Relaxed structures: Mg4IrRhGe2

In Mg4IrRhGe2, one Ge atom in 8 (next to 3 Ir) was replaced by Al or Si. All runs used one cell of 32 atoms, in which the atoms and the lattice relaxed.

Mg4IrRhGe2 (P-6m2), relaxed in HSE06:
{"group": "P-6m2", "cell": {"a": 4.257, "c": 8.765}, "sites": [["Ge", "1e", "2/3", "1/3", 0], ["Ge", "1f", "2/3", "1/3", 0.5], ["Ir", "1d", "1/3", "2/3", 0.5], ["Mg", "2g", 0, 0, 0.3326], ["Mg", "2h", "1/3", "2/3", 0.1682], ["Rh", "1a", 0, 0, 0]]}

Mg4IrRhGe2 (P-6m2), relaxed in HSE03:
{"group": "P-6m2", "cell": {"a": 4.263, "c": 8.765}, "sites": [["Ge", "1e", "2/3", "1/3", 0], ["Ge", "1f", "2/3", "1/3", 0.5], ["Ir", "1d", "1/3", "2/3", 0.5], ["Mg", "2g", 0, 0, 0.3325], ["Mg", "2h", "1/3", "2/3", 0.1681], ["Rh", "1a", 0, 0, 0]]}

Al substituting for Ge (next to 3 Ir) in Mg4IrRhGe2 (P-6m2), 1 in 8, relaxed in r2SCAN:
{"group": "P-6m2", "cell": {"a": 8.542, "c": 8.769}, "sites": [["Al", "1b", 0, 0, 0.5], ["Ge", "1a", 0, 0, 0], ["Ge", "3j", 0.5003, 0.0006, 0], ["Ge", "3k", 0.0014, 0.5007, 0.5], ["Ir", "1d", "1/3", "2/3", 0.5], ["Ir", "3k", 0.3367, 0.1683, 0.5], ["Mg", "2h", "1/3", "2/3", 0.168], ["Mg", "2i", "2/3", "1/3", 0.3316], ["Mg", "6n", 0.167, 0.334, 0.3355], ["Mg", "6n", 0.331, 0.1655, 0.1691], ["Rh", "1e", "2/3", "1/3", 0], ["Rh", "3j", 0.167, 0.3339, 0]]}

Al substituting for Ge (next to 3 Ir) in Mg4IrRhGe2 (P-6m2), 1 in 8, relaxed in PBEsol:
{"group": "P-6m2", "cell": {"a": 8.534, "c": 8.707}, "sites": [["Al", "1b", 0, 0, 0.5], ["Ge", "1a", 0, 0, 0], ["Ge", "3j", 0.5003, 0.0006, 0], ["Ge", "3k", 0.0015, 0.5007, 0.5], ["Ir", "1d", "1/3", "2/3", 0.5], ["Ir", "3k", 0.3369, 0.1684, 0.5], ["Mg", "2h", "1/3", "2/3", 0.169], ["Mg", "2i", "2/3", "1/3", 0.3304], ["Mg", "6n", 0.1668, 0.3337, 0.3339], ["Mg", "6n", 0.3314, 0.1657, 0.1698], ["Rh", "1e", "2/3", "1/3", 0], ["Rh", "3j", 0.167, 0.3339, 0]]}

Al substituting for Ge (next to 3 Ir) in Mg4IrRhGe2 (P-6m2), 1 in 8, relaxed in HSE06:
{"group": "P-6m2", "cell": {"a": 8.525, "c": 8.762}, "sites": [["Al", "1b", 0, 0, 0.5], ["Ge", "1a", 0, 0, 0], ["Ge", "3j", 0.5003, 0.0006, 0], ["Ge", "3k", 0.0017, 0.5008, 0.5], ["Ir", "1d", "1/3", "2/3", 0.5], ["Ir", "3k", 0.3371, 0.1686, 0.5], ["Mg", "2h", "1/3", "2/3", 0.1689], ["Mg", "2i", "2/3", "1/3", 0.3308], ["Mg", "6n", 0.1668, 0.3336, 0.3346], ["Mg", "6n", 0.3313, 0.1657, 0.1696], ["Rh", "1e", "2/3", "1/3", 0], ["Rh", "3j", 0.1669, 0.3338, 0]]}

Al substituting for Ge (next to 3 Ir) in Mg4IrRhGe2 (P-6m2), 1 in 8, relaxed in HSE03:
{"group": "P-6m2", "cell": {"a": 8.536, "c": 8.759}, "sites": [["Al", "1b", 0, 0, 0.5], ["Ge", "1a", 0, 0, 0], ["Ge", "3j", 0.5003, 0.0006, 0], ["Ge", "3k", 0.0016, 0.5008, 0.5], ["Ir", "1d", "1/3", "2/3", 0.5], ["Ir", "3k", 0.337, 0.1685, 0.5], ["Mg", "2h", "1/3", "2/3", 0.1689], ["Mg", "2i", "2/3", "1/3", 0.3308], ["Mg", "6n", 0.1668, 0.3336, 0.3347], ["Mg", "6n", 0.3313, 0.1657, 0.1696], ["Rh", "1e", "2/3", "1/3", 0], ["Rh", "3j", 0.1669, 0.3339, 0]]}

Si substituting for Ge (next to 3 Ir) in Mg4IrRhGe2 (P-6m2), 1 in 8, relaxed in r2SCAN:
{"group": "P-6m2", "cell": {"a": 8.504, "c": 8.79}, "sites": [["Ge", "1a", 0, 0, 0], ["Ge", "3j", 0.0002, 0.5001, 0], ["Ge", "3k", 0.5002, 0.0005, 0.5], ["Ir", "1d", "1/3", "2/3", 0.5], ["Ir", "3k", 0.3259, 0.1629, 0.5], ["Mg", "2h", "1/3", "2/3", 0.1684], ["Mg", "2i", "2/3", "1/3", 0.333], ["Mg", "6n", 0.1658, 0.3316, 0.3344], ["Mg", "6n", 0.3326, 0.1663, 0.1673], ["Rh", "1e", "2/3", "1/3", 0], ["Rh", "3j", 0.1667, 0.3333, 0], ["Si", "1b", 0, 0, 0.5]]}

Si substituting for Ge (next to 3 Ir) in Mg4IrRhGe2 (P-6m2), 1 in 8, relaxed in PBEsol:
{"group": "P-6m2", "cell": {"a": 8.497, "c": 8.725}, "sites": [["Ge", "1a", 0, 0, 0], ["Ge", "3j", 0.0002, 0.5001, 0], ["Ge", "3k", 0.5003, 0.0006, 0.5], ["Ir", "1d", "1/3", "2/3", 0.5], ["Ir", "3k", 0.3259, 0.163, 0.5], ["Mg", "2h", "1/3", "2/3", 0.1692], ["Mg", "2i", "2/3", "1/3", 0.3316], ["Mg", "6n", 0.1658, 0.3317, 0.3329], ["Mg", "6n", 0.3327, 0.1663, 0.1682], ["Rh", "1e", "2/3", "1/3", 0], ["Rh", "3j", 0.1667, 0.3333, 0], ["Si", "1b", 0, 0, 0.5]]}

Si substituting for Ge (next to 3 Ir) in Mg4IrRhGe2 (P-6m2), 1 in 8, relaxed in HSE06:
{"group": "P-6m2", "cell": {"a": 8.487, "c": 8.775}, "sites": [["Ge", "1a", 0, 0, 0], ["Ge", "3j", 0.0002, 0.5001, 0], ["Ge", "3k", 0.5002, 0.0004, 0.5], ["Ir", "1d", "1/3", "2/3", 0.5], ["Ir", "3k", 0.326, 0.163, 0.5], ["Mg", "2h", "1/3", "2/3", 0.1692], ["Mg", "2i", "2/3", "1/3", 0.3322], ["Mg", "6n", 0.1657, 0.3313, 0.3335], ["Mg", "6n", 0.3327, 0.1664, 0.1679], ["Rh", "1e", "2/3", "1/3", 0], ["Rh", "3j", 0.1666, 0.3333, 0], ["Si", "1b", 0, 0, 0.5]]}

Si substituting for Ge (next to 3 Ir) in Mg4IrRhGe2 (P-6m2), 1 in 8, relaxed in HSE03:
{"group": "P-6m2", "cell": {"a": 8.497, "c": 8.776}, "sites": [["Ge", "1a", 0, 0, 0], ["Ge", "3j", 0.0002, 0.5001, 0], ["Ge", "3k", 0.5002, 0.0004, 0.5], ["Ir", "1d", "1/3", "2/3", 0.5], ["Ir", "3k", 0.3258, 0.1629, 0.5], ["Mg", "2h", "1/3", "2/3", 0.1692], ["Mg", "2i", "2/3", "1/3", 0.3321], ["Mg", "6n", 0.1657, 0.3313, 0.3335], ["Mg", "6n", 0.3327, 0.1664, 0.1679], ["Rh", "1e", "2/3", "1/3", 0], ["Rh", "3j", 0.1666, 0.3333, 0], ["Si", "1b", 0, 0, 0.5]]}
